Relaxed structures: CoNiO2

Biaxial strain was applied to CoNiO2 in the (010) plane. Positive strain is tensile. Indices refer to the conventional cell of the ordered crystal (P2/m). On the cubic axes of the simpler crystal in which Co and Ni aren't told apart, (010) is of the type {110}. The atoms and the rest of the lattice relaxed, so that the only stress is the imposed one.

CoNiO2 (P2/m), -1% biaxial strain in the (010) plane, spin-polarized, relaxed in PBE (VASP):
{"group": "P2/m", "cell": {"a": 3.001, "b": 2.928, "c": 4.212, "beta": 90.13}, "sites": [["Co", "1h", 0.5, 0.5, 0.5], ["Ni", "1a", 0, 0, 0], ["O", "1c", 0, 0, 0.5], ["O", "1e", 0.5, 0.5, 0]]}

CoNiO2 (P2/m), -2% biaxial strain in the (010) plane, spin-polarized, relaxed in PBE (VASP):
{"group": "P2/m", "cell": {"a": 2.971, "b": 2.965, "c": 4.169, "beta": 90.13}, "sites": [["Co", "1h", 0.5, 0.5, 0.5], ["Ni", "1a", 0, 0, 0], ["O", "1c", 0, 0, 0.5], ["O", "1e", 0.5, 0.5, 0]]}

CoNiO2 (P2/m), -3% biaxial strain in the (010) plane, spin-polarized, relaxed in PBE (VASP):
{"group": "P2/m", "cell": {"a": 2.941, "b": 3.012, "c": 4.126, "beta": 90.13}, "sites": [["Co", "1h", 0.5, 0.5, 0.5], ["Ni", "1a", 0, 0, 0], ["O", "1c", 0, 0, 0.5], ["O", "1e", 0.5, 0.5, 0]]}

CoNiO2 (P2/m), -3% biaxial strain in the (010) plane, other dimensions held, spin-polarized, relaxed in PBE (VASP):
{"group": "P2/m", "cell": {"a": 2.941, "b": 2.895, "c": 4.126, "beta": 90.13}, "sites": [["Co", "1h", 0.5, 0.5, 0.5], ["Ni", "1a", 0, 0, 0], ["O", "1c", 0, 0, 0.5], ["O", "1e", 0.5, 0.5, 0]]}
